Relaxed structures from a DFT study of C on Dy's site in Dy2O3 (Ia-3)

They can include metastable forms and reference structures, such as a clean host or a free molecule. Learned potentials proposed many of the starting structures, and made any amorphous part.

A periodic cell (CDy31O48, atomic moments summing to 0.6 μB), relaxed in r2SCAN:
80
Lattice="0 0 -10.5989 0 10.5989 0 10.5989 0 0" pbc="T T T"
Dy 5.327 5.285 -10.589
Dy 7.972 7.623 -10.59
O 6.835 3.936 -9.568
O 9.24 9.245 -9.566
O 1.526 6.785 -9.531
O 4.396 9.022 -9.364
O 9.535 1.523 -9.259
O 1.011 3.938 -9.27
O 6.393 6.773 -9.229
O 6.674 1.037 -9.119
O 3.923 4.144 -9.113
O 9.265 6.355 -9.11
O 1.832 1.284 -9.013
O 1.437 9.722 -8.699
C 1.615 0.309 -8.206
Dy 5.364 2.647 -8.24
Dy 10.588 7.882 -8.236
Dy 2.338 5.296 -7.974
Dy 7.627 5.324 -7.965
Dy 8.338 10.596 -7.971
Dy 0.021 2.717 -7.708
Dy 5.268 8.023 -7.61
O 1.435 0.582 -6.958
O 9.293 4.26 -6.846
O 3.947 6.294 -6.826
O 6.743 9.563 -6.83
O 6.431 3.819 -6.708
O 1.066 6.74 -6.668
O 9.568 9.082 -6.668
O 4.392 1.643 -6.602
O 9.232 1.372 -6.388
O 1.531 3.823 -6.419
O 6.813 6.672 -6.345
O 4.016 9.059 -6.106
Dy 5.313 0.006 -5.389
Dy 2.784 2.31 -5.328
Dy 7.998 2.97 -5.328
Dy 0.05 5.273 -5.296
Dy 5.331 5.29 -5.33
Dy 2.71 7.589 -5.297
Dy 7.951 8.267 -5.308
Dy 10.583 10.521 -5.232
O 6.884 1.372 -4.267
O 3.824 3.903 -4.272
O 9.163 6.661 -4.269
O 1.51 9.189 -4.226
O 1.085 1.482 -4.052
O 9.575 3.798 -3.963
O 4.302 6.735 -3.915
O 6.418 9.102 -3.921
O 3.983 1.049 -3.81
O 6.707 4.245 -3.832
O 1.394 6.302 -3.77
O 9.276 9.526 -3.789
Dy 5.351 2.627 -2.984
Dy 0.052 7.931 -2.961
Dy 8.307 5.302 -2.674
Dy 2.386 10.588 -2.694
Dy 7.644 10.597 -2.675
Dy 3.048 5.276 -2.65
Dy 0.05 2.665 -2.38
Dy 5.352 7.939 -2.349
O 3.988 9.532 -1.55
O 9.31 1.051 -1.52
O 1.42 4.239 -1.492
O 6.699 6.333 -1.492
O 6.439 1.483 -1.408
O 4.282 3.808 -1.384
O 9.549 6.82 -1.384
O 1.101 9.131 -1.285
O 1.539 1.403 -1.201
O 9.157 3.939 -1.086
O 6.852 9.229 -1.055
O 3.825 6.67 -1.038
Dy 0.06 0.122 -0.061
Dy 0.038 5.353 -0.05
Dy 7.962 2.337 -0.03
Dy 2.617 2.962 -0.014
Dy 2.79 8.284 -0.009
Dy 5.38 10.53 -0.013

A periodic cell (CDy63O96, charge +1), relaxed in r2SCAN:
160
Lattice="-10.5989 -10.5989 0 -10.5989 0 -10.5989 0 -10.5989 -10.5989" pbc="T T T"
O -12.008 -11.967 -20.162
O -14.853 -14.416 -19.833
O -17.298 -17.093 -19.696
C -19.231 -20.779 -18.968
Dy -13.57 -15.889 -18.55
Dy -12.893 -10.593 -18.571
Dy -10.667 -7.862 -18.259
Dy -15.903 -13.248 -18.227
O -9.116 -9.764 -17.825
O -17.27 -14.874 -17.425
O -14.518 -11.641 -17.421
O -14.807 -17.354 -17.284
O -11.657 -12.104 -17.289
O -16.783 -19.517 -17.091
O -19.726 -17.348 -16.991
O -14.41 -14.519 -16.953
O -12.008 -9.227 -16.977
Dy -13.242 -18.215 -15.893
Dy -15.892 -15.889 -15.907
Dy -18.555 -13.594 -15.919
Dy -13.263 -12.916 -15.917
Dy -10.611 -10.681 -15.883
Dy -7.851 -8.265 -15.904
Dy -10.6 -5.303 -15.896
O -17.409 -17.259 -14.866
O -12.101 -14.52 -14.864
O -9.126 -12.001 -14.854
O -14.394 -9.239 -14.875
O -14.369 -19.813 -14.824
O -16.946 -14.401 -14.55
O -9.554 -9.127 -14.641
O -11.655 -17.386 -14.535
O -14.844 -12.099 -14.54
O -11.646 -6.8 -14.544
O -14.536 -16.93 -14.419
O -19.825 -14.856 -14.418
O -9.244 -14.892 -14.354
O -11.96 -11.626 -14.442
O -6.677 -9.539 -14.363
Dy -15.886 -18.557 -13.594
Dy -10.598 -13.268 -13.59
Dy -18.211 -15.9 -13.259
Dy -12.928 -15.886 -13.263
Dy -13.586 -10.587 -13.276
Dy -8.284 -10.615 -13.271
Dy -3.008 -10.613 -13.274
Dy -12.909 -5.304 -13.258
Dy -10.615 -18.525 -12.946
Dy -15.898 -13.262 -12.947
Dy -5.291 -13.267 -12.908
Dy -10.594 -7.961 -12.945
O -11.974 -20.134 -12.122
O -9.233 -16.963 -12.061
O -14.546 -14.843 -12.107
O -6.674 -11.666 -12.109
O -17.25 -11.618 -12.126
O -11.977 -9.548 -12.123
O -9.234 -6.341 -12.116
O -11.675 -14.389 -11.978
O -9.565 -12.103 -11.976
O -14.869 -9.137 -11.974
O -4.26 -9.105 -11.97
O -6.348 -6.783 -11.983
O -11.65 -3.799 -11.973
O -20.142 -12.082 -11.922
O -12.107 -17.258 -11.666
O -17.413 -14.508 -11.673
O -14.391 -11.976 -11.656
O -9.11 -9.228 -11.69
O -12.08 -6.675 -11.653
O -6.791 -14.56 -11.618
O -3.795 -11.977 -11.62
Dy -8.068 -18.188 -10.61
Dy -10.63 -15.858 -10.617
Dy -13.262 -13.606 -10.577
Dy -18.453 -12.909 -10.613
Dy -7.951 -12.913 -10.609
Dy -15.81 -10.753 -10.61
Dy -10.608 -10.6 -10.617
Dy -5.307 -10.603 -10.61
Dy -13.268 -8.281 -10.612
Dy -2.681 -8.265 -10.617
Dy -7.949 -7.609 -10.621
Dy -15.9 -5.338 -10.589
Dy -10.588 -5.29 -10.623
Dy -5.309 -5.284 -10.588
Dy -13.251 -2.994 -10.604
O -9.1 -14.53 -9.557
O -12.111 -11.965 -9.565
O -6.805 -9.228 -9.57
O -3.821 -6.669 -9.565
O -14.388 -6.671 -9.535
O -9.107 -3.822 -9.532
O -16.803 -12.251 -9.38
O -9.614 -17.343 -9.252
O -1.042 -9.09 -9.266
O -9.558 -6.773 -9.251
O -14.838 -14.431 -9.219
O -6.35 -12.097 -9.239
O -11.678 -9.095 -9.248
O -11.975 -14.848 -9.1
O -9.236 -11.641 -9.12
O -3.921 -9.552 -9.112
O -14.629 -9.545 -9.105
O -6.688 -6.345 -9.12
O -11.946 -4.233 -9.087
O -18.397 -9.471 -9.037
O -9.112 -0.695 -8.881
Dy -10.602 -13.243 -8.295
Dy -5.31 -7.948 -8.304
Dy -10.614 -2.686 -8.259
Dy -15.867 -7.932 -8.154
Dy -8.296 -15.911 -7.961
Dy -12.922 -10.6 -7.951
Dy -7.614 -10.601 -7.966
Dy -8.294 -5.293 -7.949
Dy -3.029 -5.274 -7.946
Dy -10.604 -7.945 -7.628
Dy -5.361 -2.591 -7.581
O -14.503 -11.632 -6.801
O -9.232 -9.554 -6.815
O -11.956 -6.343 -6.802
O -1.383 -6.333 -6.812
O -6.687 -4.303 -6.791
O -9.551 -14.432 -6.687
O -11.641 -12.085 -6.686
O -6.347 -9.111 -6.689
O -4.251 -6.811 -6.678
O -9.574 -3.81 -6.665
O -6.797 -11.981 -6.359
O -12.096 -9.223 -6.363
O -9.1 -6.673 -6.361
O -3.817 -3.926 -6.327
O -6.646 -1.52 -6.118
Dy -13.262 -12.906 -5.305
Dy -10.605 -10.596 -5.315
Dy -5.304 -10.602 -5.327
Dy -7.95 -8.292 -5.32
Dy -2.651 -7.618 -5.307
Dy -10.592 -5.306 -5.3
Dy -5.302 -5.307 -5.302
Dy -7.915 -3.015 -5.283
Dy -5.331 -0.008 -5.339
O -9.1 -11.978 -4.256
O -1.479 -3.929 -4.258
O -6.798 -6.695 -4.243
O -9.556 -9.097 -3.944
O -6.336 -3.859 -3.887
O -4.221 -1.511 -3.9
O -11.952 -11.641 -3.797
O -6.67 -9.569 -3.829
O -3.919 -6.373 -3.803
Dy -10.596 -13.249 -2.99
Dy -5.311 -7.968 -2.994
Dy -8.286 -10.597 -2.681
Dy -7.599 -5.319 -2.643
O -3.926 -4.286 -1.474
O -6.376 -6.861 -1.34
O -9.106 -9.222 -1.084
Dy -10.669 -10.553 -0.115

A periodic cell (CDy63O96, charge -1), relaxed in r2SCAN:
160
Lattice="-10.5989 -10.5989 0 -10.5989 0 -10.5989 0 -10.5989 -10.5989" pbc="T T T"
O -12.024 -11.938 -20.13
O -14.846 -14.386 -19.831
O -17.282 -16.903 -19.699
C -9.272 -10.2 -18.946
Dy -13.611 -15.918 -18.559
Dy -12.945 -10.587 -18.558
Dy -10.625 -7.931 -18.301
Dy -15.92 -13.252 -18.217
O -9.246 -9.918 -17.666
O -17.293 -14.848 -17.396
O -14.554 -11.643 -17.403
O -14.824 -17.358 -17.295
O -11.704 -12.119 -17.262
O -16.806 -19.518 -17.139
O -19.714 -17.365 -16.995
O -14.432 -14.524 -16.953
O -12.037 -9.242 -16.965
Dy -13.269 -18.207 -15.917
Dy -15.912 -15.92 -15.934
Dy -10.605 -15.91 -15.886
Dy -18.553 -13.592 -15.891
Dy -13.296 -12.928 -15.898
Dy -10.651 -10.682 -15.852
Dy -7.857 -8.29 -15.923
Dy -10.592 -5.315 -15.903
O -17.43 -17.279 -14.863
O -12.118 -14.532 -14.86
O -14.4 -9.235 -14.889
O -14.364 -19.806 -14.814
O -9.139 -12.002 -14.844
O -9.56 -9.132 -14.625
O -11.679 -17.387 -14.535
O -16.943 -14.411 -14.532
O -14.877 -12.093 -14.537
O -11.639 -6.8 -14.543
O -14.554 -16.932 -14.419
O -19.827 -14.853 -14.398
O -9.249 -14.874 -14.38
O -11.987 -11.663 -14.412
O -6.674 -9.548 -14.383
Dy -15.898 -18.557 -13.6
Dy -10.61 -13.278 -13.583
Dy -18.203 -15.894 -13.254
Dy -12.945 -15.891 -13.255
Dy -8.286 -10.618 -13.283
Dy -2.989 -10.597 -13.252
Dy -12.899 -5.296 -13.254
Dy -13.603 -10.595 -13.242
Dy -10.615 -18.515 -12.925
Dy -15.902 -13.234 -12.908
Dy -5.288 -13.245 -12.925
Dy -10.588 -7.958 -12.942
O -11.972 -20.125 -12.069
O -9.253 -16.921 -12.118
O -14.558 -14.858 -12.088
O -6.678 -11.652 -12.113
O -17.275 -11.644 -12.122
O -11.946 -9.557 -12.126
O -9.228 -6.339 -12.108
O -11.682 -14.397 -11.975
O -9.557 -12.108 -11.979
O -14.804 -9.105 -12.001
O -4.292 -9.112 -11.979
O -6.344 -6.781 -11.975
O -11.64 -3.792 -11.962
O -20.163 -12.034 -11.865
O -12.126 -17.25 -11.657
O -14.371 -11.988 -11.688
O -9.092 -9.227 -11.694
O -12.065 -6.671 -11.661
O -17.437 -14.51 -11.647
O -6.789 -14.519 -11.641
O -3.804 -11.958 -11.615
Dy -10.597 -21.039 -10.576
Dy -7.938 -18.213 -10.593
Dy -10.61 -15.88 -10.621
Dy -13.272 -13.585 -10.586
Dy -18.465 -12.898 -10.579
Dy -7.95 -12.912 -10.612
Dy -10.593 -10.603 -10.617
Dy -5.326 -10.599 -10.607
Dy -13.248 -8.294 -10.608
Dy -2.724 -8.249 -10.625
Dy -7.954 -7.601 -10.616
Dy -10.593 -5.286 -10.612
Dy -5.319 -5.265 -10.57
Dy -13.241 -2.966 -10.596
Dy -15.907 -10.619 -10.534
O -17.187 -9.067 -9.822
O -9.106 -14.517 -9.561
O -12.08 -11.973 -9.562
O -6.828 -9.222 -9.56
O -14.393 -6.669 -9.581
O -3.85 -6.662 -9.552
O -9.126 -3.837 -9.52
O -16.8 -12.283 -9.37
O -9.593 -17.351 -9.249
O -14.823 -14.435 -9.206
O -6.359 -12.094 -9.232
O -11.61 -9.097 -9.246
O -1.216 -9.022 -9.237
O -9.558 -6.769 -9.241
O -11.965 -14.851 -9.097
O -9.229 -11.64 -9.113
O -14.472 -9.566 -9.101
O -3.986 -9.557 -9.101
O -6.702 -6.341 -9.111
O -11.972 -4.253 -9.1
O -9.194 -0.866 -8.68
Dy -10.598 -13.25 -8.295
Dy -15.942 -8.016 -8.324
Dy -5.328 -7.94 -8.29
Dy -10.654 -2.704 -8.23
Dy -8.304 -15.905 -7.968
Dy -12.879 -10.598 -7.953
Dy -7.62 -10.598 -7.953
Dy -8.304 -5.286 -7.94
Dy -3.006 -5.283 -7.949
Dy -10.596 -7.943 -7.613
Dy -5.344 -2.582 -7.579
O -14.473 -11.63 -6.803
O -9.228 -9.554 -6.798
O -1.358 -6.357 -6.821
O -11.963 -6.337 -6.812
O -6.685 -4.295 -6.799
O -9.555 -14.424 -6.668
O -11.61 -12.096 -6.662
O -6.357 -9.103 -6.674
O -4.248 -6.808 -6.676
O -9.586 -3.824 -6.657
O -6.817 -11.972 -6.348
O -12.079 -9.219 -6.348
O -9.103 -6.672 -6.348
O -3.791 -3.93 -6.324
O -6.589 -1.539 -6.07
Dy -15.906 -10.581 -5.367
Dy -13.245 -12.901 -5.298
Dy -10.593 -10.591 -5.291
Dy -5.32 -10.595 -5.3
Dy -7.949 -8.284 -5.296
Dy -2.641 -7.62 -5.316
Dy -5.296 -5.295 -5.303
Dy -7.924 -2.999 -5.293
O -6.79 -6.679 -4.261
O -9.092 -11.967 -4.216
O -1.462 -3.924 -4.247
O -9.56 -9.083 -3.936
O -6.333 -3.841 -3.903
O -4.198 -1.491 -3.9
O -11.942 -11.636 -3.782
O -6.674 -9.547 -3.8
O -3.908 -6.356 -3.809
Dy -10.583 -13.227 -2.956
Dy -5.291 -7.95 -2.98
Dy -8.29 -10.578 -2.625
Dy -7.601 -5.303 -2.647
O -3.906 -4.238 -1.496
O -6.34 -6.766 -1.395
O -9.125 -9.178 -1.09
Dy -5.299 -5.305 -0.004

A periodic cell (CDy63O96, charge -3), relaxed in r2SCAN:
160
Lattice="-10.5989 -10.5989 0 -10.5989 0 -10.5989 0 -10.5989 -10.5989" pbc="T T T"
Dy -21.155 -21.006 -20.992
O -12.051 -11.917 -20.157
O -14.837 -14.364 -19.823
O -17.258 -16.881 -19.695
Dy -13.58 -15.869 -18.546
Dy -12.905 -10.598 -18.548
C -9.847 -10.601 -18.547
Dy -10.557 -8.089 -18.308
Dy -15.926 -13.244 -18.204
O -9.097 -9.727 -17.587
O -17.311 -14.849 -17.391
O -14.597 -11.62 -17.396
O -14.794 -17.338 -17.299
O -11.901 -12.3 -17.227
O -16.705 -19.494 -17.111
O -19.693 -17.338 -16.979
O -14.478 -14.535 -16.938
O -12.051 -9.281 -16.938
Dy -10.555 -10.79 -16.104
Dy -7.913 -8.388 -16.012
Dy -13.27 -18.203 -15.909
Dy -15.947 -15.956 -15.939
Dy -10.609 -15.885 -15.889
Dy -18.557 -13.599 -15.882
Dy -10.584 -5.347 -15.918
Dy -13.359 -12.96 -15.837
O -17.46 -17.309 -14.865
O -9.123 -12.04 -14.865
O -14.41 -9.231 -14.885
O -14.353 -19.813 -14.807
O -12.131 -14.556 -14.839
O -9.572 -9.175 -14.619
O -11.675 -17.388 -14.53
O -16.938 -14.414 -14.525
O -14.94 -12.055 -14.498
O -11.63 -6.804 -14.535
O -14.568 -16.945 -14.416
O -19.824 -14.85 -14.396
O -9.24 -14.881 -14.381
O -11.986 -11.685 -14.424
O -6.683 -9.593 -14.41
Dy -15.939 -18.579 -13.626
Dy -10.627 -13.263 -13.6
Dy -13.574 -10.601 -13.266
Dy -8.315 -10.625 -13.32
Dy -18.205 -15.898 -13.249
Dy -12.957 -15.898 -13.248
Dy -2.975 -10.597 -13.23
Dy -12.879 -5.299 -13.248
Dy -10.566 -7.977 -12.961
Dy -10.627 -18.533 -12.897
Dy -15.939 -13.217 -12.87
Dy -5.275 -13.242 -12.916
O -11.986 -20.11 -12.073
O -9.24 -16.915 -12.115
O -14.568 -14.851 -12.081
O -6.692 -11.664 -12.116
O -17.282 -11.604 -12.087
O -11.938 -9.553 -12.113
O -9.225 -6.346 -12.101
O -11.675 -14.408 -11.967
O -9.57 -12.114 -11.983
O -14.781 -9.091 -11.999
O -4.341 -9.142 -11.998
O -6.339 -6.783 -11.971
O -11.63 -3.795 -11.961
O -20.171 -12.022 -11.878
O -12.131 -17.24 -11.658
O -14.353 -11.983 -11.689
O -9.084 -9.238 -11.687
O -12.053 -6.667 -11.656
O -17.46 -14.487 -11.632
O -6.782 -14.52 -11.637
O -3.811 -11.966 -11.611
Dy -2.76 -8.237 -10.659
Dy -7.896 -18.181 -10.611
Dy -10.609 -15.911 -10.608
Dy -13.269 -13.592 -10.587
Dy -7.955 -12.916 -10.62
Dy -10.591 -10.604 -10.622
Dy -5.331 -10.609 -10.606
Dy -13.223 -8.281 -10.608
Dy -7.959 -7.599 -10.615
Dy -15.869 -5.286 -10.593
Dy -10.584 -5.252 -10.579
Dy -5.349 -5.241 -10.557
Dy -13.203 -2.958 -10.575
Dy -18.512 -12.809 -10.484
Dy -15.887 -10.605 -10.532
O -17.164 -9.041 -9.82
O -9.109 -14.532 -9.564
O -12.078 -11.979 -9.557
O -6.839 -9.228 -9.555
O -3.88 -6.661 -9.559
O -14.361 -6.643 -9.572
O -9.094 -3.859 -9.517
O -16.705 -12.302 -9.386
O -9.551 -17.408 -9.251
O -1.301 -8.897 -9.271
O -14.794 -14.458 -9.198
O -6.379 -12.104 -9.229
O -11.593 -9.102 -9.238
O -9.559 -6.773 -9.228
O -11.953 -14.865 -9.094
O -9.232 -11.645 -9.113
O -14.449 -9.551 -9.094
O -3.998 -9.577 -9.1
O -6.712 -6.349 -9.105
O -11.946 -4.21 -9.091
O -9.097 -0.869 -8.91
Dy -10.593 -13.261 -8.296
Dy -15.913 -7.999 -8.317
Dy -5.327 -7.953 -8.293
Dy -10.557 -2.51 -8.188
Dy -8.309 -15.926 -7.96
Dy -2.98 -5.328 -7.951
Dy -12.867 -10.598 -7.949
Dy -7.628 -10.598 -7.949
Dy -8.309 -5.272 -7.938
Dy -10.594 -7.935 -7.602
Dy -5.314 -2.599 -7.581
O -14.449 -11.646 -6.803
O -9.232 -9.552 -6.785
O -1.347 -6.389 -6.807
O -11.953 -6.332 -6.804
O -6.659 -4.317 -6.801
O -9.559 -14.424 -6.67
O -11.593 -12.095 -6.66
O -6.379 -9.093 -6.669
O -4.239 -6.833 -6.673
O -9.552 -3.789 -6.647
O -6.839 -11.969 -6.343
O -12.078 -9.218 -6.34
O -9.109 -6.665 -6.334
O -3.762 -3.955 -6.326
O -6.566 -1.557 -6.078
Dy -15.888 -10.592 -5.366
Dy -13.224 -12.915 -5.29
Dy -10.591 -10.593 -5.276
Dy -5.331 -10.588 -5.292
Dy -7.955 -8.28 -5.277
Dy -2.605 -7.641 -5.323
Dy -5.269 -5.312 -5.305
Dy -7.896 -3.016 -5.287
O -6.781 -6.677 -4.261
O -9.084 -11.959 -4.211
O -1.454 -3.931 -4.242
O -9.57 -9.083 -3.915
O -6.306 -3.856 -3.898
O -4.182 -1.507 -3.898
O -11.937 -11.643 -3.785
O -6.692 -9.532 -3.782
O -3.893 -6.361 -3.806
Dy -5.275 -7.955 -2.982
Dy -10.567 -13.22 -2.937
Dy -8.315 -10.572 -2.577
Dy -7.592 -5.299 -2.65
O -3.893 -4.238 -1.493
O -6.306 -6.742 -1.401
O -9.123 -9.157 -1.032

A periodic cell (CDy63O96, charge -2, atomic moments summing to 0.6 μB), relaxed in r2SCAN:
160
Lattice="-10.5989 -10.5989 0 -10.5989 0 -10.5989 0 -10.5989 -10.5989" pbc="T T T"
O -12.056 -11.926 -20.138
O -14.845 -14.377 -19.828
O -17.272 -16.893 -19.693
C -9.509 -10.246 -18.875
Dy -13.599 -15.897 -18.555
Dy -12.924 -10.562 -18.567
Dy -10.584 -8.036 -18.325
Dy -15.916 -13.243 -18.21
O -9.176 -9.893 -17.557
O -17.296 -14.841 -17.395
O -14.551 -11.627 -17.404
O -14.81 -17.34 -17.298
O -11.716 -12.133 -17.249
O -16.742 -19.505 -17.127
O -19.7 -17.365 -16.997
O -14.437 -14.515 -16.948
O -12.054 -9.245 -16.95
Dy -7.876 -8.346 -15.978
Dy -13.269 -18.201 -15.913
Dy -15.925 -15.926 -15.937
Dy -10.605 -15.898 -15.886
Dy -18.556 -13.591 -15.887
Dy -13.297 -12.915 -15.894
Dy -10.624 -10.673 -15.893
Dy -10.585 -5.338 -15.916
O -17.445 -17.29 -14.875
O -12.118 -14.527 -14.861
O -14.403 -9.228 -14.885
O -14.355 -19.805 -14.808
O -9.133 -12.007 -14.84
O -9.563 -9.138 -14.606
O -11.682 -17.379 -14.534
O -16.941 -14.407 -14.529
O -14.888 -12.082 -14.53
O -11.635 -6.801 -14.536
O -14.562 -16.931 -14.419
O -9.247 -14.871 -14.38
O -19.823 -14.849 -14.397
O -11.985 -11.661 -14.408
O -6.679 -9.567 -14.399
Dy -15.921 -18.561 -13.618
Dy -10.614 -13.268 -13.587
Dy -18.202 -15.89 -13.254
Dy -12.955 -15.878 -13.259
Dy -8.29 -10.617 -13.286
Dy -12.892 -5.292 -13.254
Dy -13.593 -10.591 -13.249
Dy -2.98 -10.593 -13.238
Dy -10.626 -18.52 -12.911
Dy -15.92 -13.219 -12.894
Dy -5.285 -13.242 -12.924
Dy -10.579 -7.955 -12.939
O -11.985 -20.108 -12.063
O -9.253 -16.916 -12.114
O -14.568 -14.847 -12.085
O -6.685 -11.657 -12.112
O -17.278 -11.62 -12.1
O -11.941 -9.552 -12.119
O -9.225 -6.335 -12.103
O -11.683 -14.393 -11.974
O -9.561 -12.107 -11.974
O -14.789 -9.094 -12
O -4.33 -9.129 -11.996
O -6.341 -6.774 -11.976
O -11.639 -3.789 -11.961
O -20.167 -12.016 -11.853
O -12.138 -17.229 -11.669
O -14.362 -11.983 -11.693
O -9.088 -9.226 -11.686
O -12.059 -6.664 -11.658
O -17.457 -14.485 -11.636
O -6.788 -14.518 -11.638
O -3.812 -11.959 -11.614
Dy -2.764 -8.218 -10.66
Dy -7.935 -18.209 -10.588
Dy -10.614 -15.891 -10.613
Dy -13.272 -13.584 -10.585
Dy -7.952 -12.913 -10.61
Dy -10.59 -10.6 -10.616
Dy -5.33 -10.599 -10.604
Dy -13.235 -8.285 -10.606
Dy -7.954 -7.594 -10.614
Dy -15.893 -5.298 -10.599
Dy -10.588 -5.27 -10.603
Dy -5.339 -5.239 -10.561
Dy -13.235 -2.959 -10.591
Dy -10.588 -21.001 -10.463
Dy -18.485 -12.84 -10.52
Dy -15.89 -10.609 -10.532
O -17.159 -9.047 -9.833
O -9.11 -14.517 -9.562
O -12.079 -11.972 -9.559
O -6.84 -9.221 -9.556
O -14.38 -6.655 -9.58
O -3.876 -6.648 -9.555
O -9.114 -3.844 -9.52
O -16.738 -12.29 -9.377
O -1.304 -8.911 -9.268
O -9.58 -17.356 -9.249
O -14.806 -14.442 -9.2
O -6.367 -12.096 -9.227
O -11.599 -9.095 -9.241
O -9.561 -6.767 -9.236
O -11.961 -14.85 -9.096
O -9.229 -11.639 -9.109
O -14.454 -9.556 -9.097
O -4.006 -9.557 -9.104
O -6.712 -6.338 -9.11
O -11.963 -4.234 -9.103
O -9.148 -0.918 -8.71
Dy -10.595 -13.253 -8.293
Dy -15.925 -8.005 -8.325
Dy -5.332 -7.938 -8.291
Dy -10.628 -2.646 -8.234
Dy -8.309 -15.914 -7.965
Dy -12.869 -10.595 -7.948
Dy -7.621 -10.595 -7.948
Dy -8.308 -5.278 -7.937
Dy -2.99 -5.304 -7.949
Dy -10.593 -7.938 -7.607
Dy -5.325 -2.586 -7.575
O -14.454 -11.635 -6.8
O -9.228 -9.552 -6.789
O -1.351 -6.37 -6.814
O -11.957 -6.331 -6.811
O -6.678 -4.299 -6.8
O -9.555 -14.424 -6.667
O -11.598 -12.093 -6.658
O -6.364 -9.097 -6.67
O -4.249 -6.812 -6.675
O -9.581 -3.812 -6.656
O -6.817 -11.967 -6.343
O -12.076 -9.214 -6.342
O -9.104 -6.669 -6.34
O -3.776 -3.941 -6.322
O -6.56 -1.552 -6.058
Dy -15.887 -10.585 -5.364
Dy -13.229 -12.909 -5.291
Dy -10.591 -10.59 -5.28
Dy -5.318 -10.587 -5.296
Dy -7.95 -8.283 -5.284
Dy -2.627 -7.616 -5.322
Dy -5.29 -5.296 -5.302
Dy -7.919 -2.994 -5.294
O -6.788 -6.677 -4.259
O -9.086 -11.961 -4.209
O -1.452 -3.928 -4.244
O -9.566 -9.078 -3.926
O -6.331 -3.843 -3.901
O -4.184 -1.498 -3.897
O -11.936 -11.638 -3.778
O -6.678 -9.543 -3.79
O -3.905 -6.351 -3.806
Dy -5.286 -7.948 -2.977
Dy -10.571 -13.22 -2.941
Dy -8.306 -10.57 -2.595
Dy -7.601 -5.301 -2.644
O -3.905 -4.236 -1.497
O -6.333 -6.756 -1.394
O -9.131 -9.162 -1.071
